Relaxed structures: TiC

One point defect at a time was put into TiC: C vacancy; Ti vacancy. The perfect cell has 32 atoms. Its lattice was held, and the atoms relaxed.

A neutral C vacancy in TiC (Fm-3m), 32-atom cell, relaxed in r2SCAN (VASP):
{"group": "Im-3m", "cell": {"a": 8.666}, "sites": [["C", "6b", 0, 0, 0.5], ["C", "24h", 0, 0.2486, 0.2486], ["Ti", "8c", 0.25, 0.25, 0.25], ["Ti", "12d", 0, 0.25, 0.5], ["Ti", "12e", 0, 0, 0.2597]]}

A neutral C vacancy in TiC (Fm-3m), 32-atom cell, relaxed in PBE (Quantum ESPRESSO):
{"group": "Im-3m", "cell": {"a": 8.664}, "sites": [["C", "6b", 0, 0, 0.5], ["C", "24h", 0, 0.2487, 0.2487], ["Ti", "8c", 0.25, 0.25, 0.25], ["Ti", "12d", 0, 0.25, 0.5], ["Ti", "12e", 0, 0, 0.2596]]}

A neutral Ti vacancy in TiC (Fm-3m), 32-atom cell, relaxed in r2SCAN (VASP):
{"group": "Im-3m", "cell": {"a": 8.666}, "sites": [["C", "8c", 0.25, 0.25, 0.25], ["C", "12d", 0, 0.25, 0.5], ["C", "12e", 0, 0, 0.2576], ["Ti", "6b", 0, 0, 0.5], ["Ti", "24h", 0, 0.2481, 0.2481]]}

A neutral Ti vacancy in TiC (Fm-3m), 32-atom cell, relaxed in PBE (Quantum ESPRESSO):
{"group": "Im-3m", "cell": {"a": 8.664}, "sites": [["C", "8c", 0.25, 0.25, 0.25], ["C", "12d", 0, 0.25, 0.5], ["C", "12e", 0, 0, 0.2566], ["Ti", "6b", 0, 0, 0.5], ["Ti", "24h", 0, 0.2483, 0.2483]]}
